In5BN6 (Cm)

This crystal was built from InAs (F-43m) by replacing 16.7% of the In by Ga in an ordered pattern, then replacing As by N, then replacing Ga by B.

Method
Structure relaxed by PBE in our DFT code. Also run on that structure: the hybrid HSE06 (VASP) and r2SCAN+D3(BJ) (our DFT code). Relaxed separately: the machine-learned potential SevenNet-l3i5.

Computing times, on virtual CPUs of a shared Intel Xeon (Granite Rapids) server
Method | k-points | One run
PBE (our DFT code) | 4×5×5 | 92 s on 1 CPU
r2SCAN+D3(BJ) (our DFT code) | 4×5×5 | 3.8 min on 2 CPUs
HSE06 (VASP) | 3×3×3 | not given
SevenNet-l3i5 | n/a | under 1 s on 1 CPU
One run is the wall time to compute the 12-atom cell from scratch, at fixed geometry with those k-points, plus any analysis of its bands, orbitals and charges, which differs between methods.

Structure
The crystal is monoclinic, Cm (No. 8), with a = 5.859 Å, b = 10.265 Å, c = 5.834 Å, β = 108.6°. Its sites are N 2a (0.976, 0, 0.918), 4b (0.495, 0.1716, 0.009), 4b (0.479, 0.3694, 0.520), 2a (0.574, 0, 0.527); B 2a (0.882, 0, 0.624); In 4b (0.378, 0.1687, 0.624), 4b (0.374, 0.3464, 0.124), 2a (0.369, 0, 0.128). In has 4 N at 2.11 to 2.28 Å; B has 4 N at 1.63 to 1.71 Å.

Stability
At 0 K, PBE finds no imaginary vibration at the zone centre. In PBE it is unstable against its elements.

Properties
Property | Method and value
Band gap (eV) | PBE gives 0.00, HSE06 gives 0.73, r2SCAN+D3(BJ) gives 0.11
Formation energy (eV/atom) | PBE gives 0.123, SevenNet-l3i5 gives 0.042
Volume per atom (Å³) | PBE gives 13.86, SevenNet-l3i5 gives 13.95
Bulk modulus (GPa) | PBE gives 139, SevenNet-l3i5 gives 136
Highest TO phonon at Γ (cm⁻¹) | PBE gives 660, SevenNet-l3i5 gives 752

It has no band gap in PBE. The tight-binding model GFN1-xTB disagrees on the volume per atom, giving 15.03 Å³.